Relaxed structures: ZrPt3Se8

A uniaxial stress strained ZrPt3Se8 along [001]. Positive strain is tensile. Indices refer to the conventional cell of the ordered crystal (C2/m). On the hexagonal axes of the simpler crystal in which Zr and Pt aren't told apart, [001] is of the type <10-10>. The atoms and the rest of the lattice relaxed, so that the only stress is the imposed one.

ZrPt3Se8 (C2/m), -3% uniaxial strain along [001], relaxed in PBE+D3(BJ) (VASP):
{"group": "C2/m", "cell": {"a": 22.465, "b": 3.778, "c": 6.178, "beta": 103.6}, "sites": [["Pt", "2a", 0, 0, 0], ["Pt", "4i", 0.249, 0.5, 0.7498], ["Se", "4i", 0.0688, 0.5, 0.9183], ["Se", "4i", 0.0731, 0, 0.3935], ["Se", "4i", 0.1873, 0, 0.8575], ["Se", "4i", 0.1902, 0.5, 0.3563], ["Zr", "2d", 0, 0.5, 0.5]]}

ZrPt3Se8 (C2/m), -1.5% uniaxial strain along [001], relaxed in PBE+D3(BJ) (VASP):
{"group": "C2/m", "cell": {"a": 22.368, "b": 3.765, "c": 6.273, "beta": 104.68}, "sites": [["Pt", "2a", 0, 0, 0], ["Pt", "4i", 0.249, 0.5, 0.7497], ["Se", "4i", 0.0688, 0.5, 0.919], ["Se", "4i", 0.0731, 0, 0.3944], ["Se", "4i", 0.1874, 0, 0.8571], ["Se", "4i", 0.1902, 0.5, 0.3559], ["Zr", "2d", 0, 0.5, 0.5]]}

ZrPt3Se8 (C2/m), +1.5% uniaxial strain along [001], relaxed in PBE+D3(BJ) (VASP):
{"group": "C2/m", "cell": {"a": 22.155, "b": 3.742, "c": 6.464, "beta": 106.64}, "sites": [["Pt", "2a", 0, 0, 0], ["Pt", "4i", 0.249, 0.5, 0.7497], ["Se", "4i", 0.0688, 0.5, 0.9195], ["Se", "4i", 0.0731, 0, 0.3948], ["Se", "4i", 0.1875, 0, 0.8566], ["Se", "4i", 0.1903, 0.5, 0.3556], ["Zr", "2d", 0, 0.5, 0.5]]}

ZrPt3Se8 (C2/m), +3% uniaxial strain along [001], relaxed in PBE+D3(BJ) (VASP):
{"group": "C2/m", "cell": {"a": 21.98, "b": 3.731, "c": 6.559, "beta": 107.09}, "sites": [["Pt", "2a", 0, 0, 0], ["Pt", "4i", 0.249, 0.5, 0.7482], ["Se", "4i", 0.0687, 0.5, 0.2177], ["Se", "4i", 0.0731, 0, 0.7515], ["Se", "4i", 0.1874, 0, 0.5186], ["Se", "4i", 0.1902, 0.5, 0.0251], ["Zr", "2d", 0, 0.5, 0.5]]}

ZrPt3Se8 (C2/m), +3% uniaxial strain along [001], other dimensions held, relaxed in PBE+D3(BJ) (VASP):
{"group": "C2/m", "cell": {"a": 22.313, "b": 3.753, "c": 6.559, "beta": 106.13}, "sites": [["Pt", "2a", 0, 0, 0], ["Pt", "4i", 0.2491, 0.5, 0.7496], ["Se", "4i", 0.0676, 0.5, 0.9156], ["Se", "4i", 0.0715, 0, 0.3879], ["Se", "4i", 0.1889, 0, 0.8612], ["Se", "4i", 0.1913, 0.5, 0.3598], ["Zr", "2d", 0, 0.5, 0.5]]}
